Relaxed structures: CdTe

In CdTe, every Te atom was replaced by S or Se. Each began in the structure of CdTe, and the atoms and the lattice relaxed within its symmetry.

CdTe (P3121), relaxed in PBEsol (VASP):
{"group": "P3_121", "cell": {"a": 4.528, "c": 10.264}, "sites": [["Cd", "3a", 0, 0.4984, "2/3"], ["Te", "3b", 0, 0.4992, "1/6"]]}

CdTe (P3121), relaxed in rMS-RPBEl (VASP):
{"group": "P3_121", "cell": {"a": 4.6, "c": 10.398}, "sites": [["Cd", "3a", 0, 0.4915, "2/3"], ["Te", "3b", 0, 0.4965, "1/6"]]}

CdS (P3121), relaxed in PBEsol (VASP) (doubtful):
{"group": "P3_121", "cell": {"a": 4.017, "c": 9.435}, "sites": [["Cd", "3a", 0, 0.4871, "2/3"], ["S", "3b", 0, 0.4936, "1/6"]]}

CdS (P3121), relaxed in rMS-RPBEl (VASP):
{"group": "P3_121", "cell": {"a": 4.084, "c": 9.605}, "sites": [["Cd", "3a", 0, 0.52, "2/3"], ["S", "3b", 0, 0.5084, "1/6"]]}

CdSe (P3121), relaxed in rMS-RPBEl (VASP):
{"group": "P3_121", "cell": {"a": 4.28, "c": 9.932}, "sites": [["Cd", "3a", 0, 0.5099, "2/3"], ["Se", "3b", 0, 0.5041, "1/6"]]}
